Relaxed structures: SnPtGe

One point defect at a time was put into SnPtGe: Ge vacancy; Sn vacancy; Ge-on-Sn antisite. The perfect cell has 24 atoms. Its lattice was held, and the atoms relaxed.

A neutral Ge vacancy in SnPtGe (F-43m), 24-atom cell, relaxed in r2SCAN:
{"group": "F-43m", "cell": {"a": 12.535}, "sites": [["Ge", "4b", 0, 0, 0.5], ["Ge", "24g", 0.0001, 0.25, 0.25], ["Pt", "16e", 0.1222, 0.1222, 0.6222], ["Pt", "16e", 0.1293, 0.1293, 0.1293], ["Sn", "4c", 0.25, 0.25, 0.25], ["Sn", "4d", 0.25, 0.25, 0.75], ["Sn", "24f", 0, 0, 0.2406]]}

A neutral Ge vacancy in SnPtGe (F-43m), 24-atom cell, relaxed in PBEsol:
{"group": "F-43m", "cell": {"a": 12.491}, "sites": [["Ge", "4b", 0, 0, 0.5], ["Ge", "24g", 0.0001, 0.25, 0.75], ["Pt", "16e", 0.1224, 0.1224, 0.6224], ["Pt", "16e", 0.1294, 0.1294, 0.1294], ["Sn", "4c", 0.25, 0.25, 0.25], ["Sn", "4d", 0.25, 0.25, 0.75], ["Sn", "24f", 0, 0, 0.2407]]}

A neutral Sn vacancy in SnPtGe (F-43m), 24-atom cell, relaxed in r2SCAN:
{"group": "F-43m", "cell": {"a": 12.535}, "sites": [["Ge", "4a", 0, 0, 0], ["Ge", "4b", 0, 0, 0.5], ["Ge", "24g", 0.0133, 0.25, 0.75], ["Pt", "16e", 0.1242, 0.1242, 0.6242], ["Pt", "16e", 0.1266, 0.1266, 0.1266], ["Sn", "4c", 0.25, 0.25, 0.25], ["Sn", "24f", 0, 0, 0.2487]]}

A neutral Sn vacancy in SnPtGe (F-43m), 24-atom cell, relaxed in PBEsol:
{"group": "F-43m", "cell": {"a": 12.491}, "sites": [["Ge", "4a", 0, 0, 0], ["Ge", "4b", 0, 0, 0.5], ["Ge", "24g", 0.0132, 0.25, 0.75], ["Pt", "16e", 0.1244, 0.1244, 0.6244], ["Pt", "16e", 0.1266, 0.1266, 0.1266], ["Sn", "4c", 0.25, 0.25, 0.25], ["Sn", "24f", 0, 0, 0.2487]]}

A neutral Ge-on-Sn antisite in SnPtGe (F-43m), 24-atom cell, relaxed in r2SCAN:
{"group": "F-43m", "cell": {"a": 12.535}, "sites": [["Ge", "4a", 0, 0, 0], ["Ge", "4b", 0, 0, 0.5], ["Ge", "4d", 0.25, 0.25, 0.75], ["Ge", "24g", 0.0028, 0.25, 0.75], ["Pt", "16e", 0.125, 0.125, 0.125], ["Pt", "16e", 0.1294, 0.1294, 0.6294], ["Sn", "4c", 0.25, 0.25, 0.25], ["Sn", "24f", 0, 0, 0.2508]]}

A neutral Ge-on-Sn antisite in SnPtGe (F-43m), 24-atom cell, relaxed in PBEsol:
{"group": "F-43m", "cell": {"a": 12.491}, "sites": [["Ge", "4a", 0, 0, 0], ["Ge", "4b", 0, 0, 0.5], ["Ge", "4d", 0.25, 0.25, 0.75], ["Ge", "24g", 0.0028, 0.25, 0.75], ["Pt", "16e", 0.125, 0.125, 0.125], ["Pt", "16e", 0.1293, 0.1293, 0.6293], ["Sn", "4c", 0.25, 0.25, 0.25], ["Sn", "24f", 0, 0, 0.2508]]}
